Relaxed structures: In4Te2SeS

Sheets with different numbers of (001) layers were taken from layered In4Te2SeS, stacked as in the bulk. Indices refer to the conventional cell of the ordered crystal (Pm). Each sheet stands free in vacuum, and its atoms and in-plane lattice relaxed.

In4Te2SeS (Pm), relaxed in PBE+D3(BJ) (Quantum ESPRESSO):
{"group": "Pm", "cell": {"a": 7.136, "b": 4.135, "c": 8.861, "beta": 103.71}, "sites": [["In", "1a", 0.0137, 0, 0.0072], ["In", "1a", 0.0933, 0, 0.3303], ["In", "1b", 0.5079, 0.5, 0.0111], ["In", "1b", 0.6131, 0.5, 0.3359], ["S", "1a", 0.8087, 0, 0.4585], ["Se", "1b", 0.1354, 0.5, 0.865], ["Te", "1a", 0.6252, 0, 0.8348], ["Te", "1b", 0.3181, 0.5, 0.5034]]}

A sheet of In4Te2SeS (Pm), 1 layer, relaxed in PBE+D3(BJ) (Quantum ESPRESSO):
8
Lattice="4.1333 0 0 0 7.1064 0 0 0 18.7587" pbc="T T F"
Te 2.067 3.308 6.463
S 0 6.867 6.902
In 0 2.075 7.973
In 2.067 5.737 7.959
In 0 2.16 10.761
In 2.067 5.675 10.751
Se 2.067 3.325 11.992
Te 0 6.867 12.277

A sheet of In4Te2SeS (Pm), 2 layers, relaxed in PBE+D3(BJ) (Quantum ESPRESSO):
16
Lattice="4.1331 0 0 0 7.1195 0 0 0 27.3959" pbc="T T F"
Te 2.067 3.308 6.462
S 0 6.872 6.931
In 0 2.08 7.976
In 2.067 5.728 7.974
In 0 2.17 10.765
In 2.067 5.655 10.765
Se 2.067 3.308 12.021
Te 0 6.885 12.261
Te 2.067 5.397 15.134
S 0 1.867 15.496
In 2.067 0.74 16.564
In 0 4.154 16.624
In 2.067 0.682 19.362
In 0 4.254 19.406
Se 2.067 5.447 20.606
Te 0 1.849 20.911
